Ti2AuCuSi4 (P-4m2)

This crystal was modelled from Zr2AuCuSi4 (P-4m2; itself made from ZrCuSi2 by substitution) by replacing Zr by Ti.

Method
The DFT code relaxed the cell in PBEsol, with the DFT code's soft PAW datasets, plane waves to 420 eV, Gaussian smearing of 0.1 eV. A copy was also relaxed with the machine-learned potential PET-MAD-S 1.6.

Computing times, on virtual CPUs of a shared Intel Xeon (Granite Rapids) server
Method | k-points | One run
PBEsol | 9×9×4 | 60 s on 1 CPU
PET-MAD-S 1.6 | n/a | under 1 s on 1 CPU
One run is the wall time to compute the 8-atom cell from scratch, at fixed geometry with those k-points, plus any analysis of its bands, orbitals and charges, which differs between methods.

The density of states is a broadened average over interpolated bands, and can be 20% or more from the value at the Fermi level itself.

Structure
The crystal is tetragonal (P-4m2). Its primitive cell in fractional coordinates:
a, b, c = 3.622, 3.622, 8.643 Å; α, β, γ = 90°, 90°, 90°
Si 0 0.5 0.2069
Si 0.5 0 0.7931
Si 0.5 0.5 0.5
Si 0 0 0.5
Cu 0.5 0.5 0
Ti 0.5 0 0.2753
Ti 0 0.5 0.7247
Au 0 0 0

Stability
At 0 K, PET-MAD-S 1.6 finds no imaginary vibration in a supercell of 32 atoms.

Properties
Property | PBEsol | PET-MAD-S 1.6
Formation energy (eV/atom) | −0.478 | −0.369
Volume per atom (Å³) | 14.17 | 14.41
Bulk modulus (GPa) | n/a | 118
Density of states at E_F (states/eV per atom) | 0.47 | n/a

It has no band gap in PBEsol.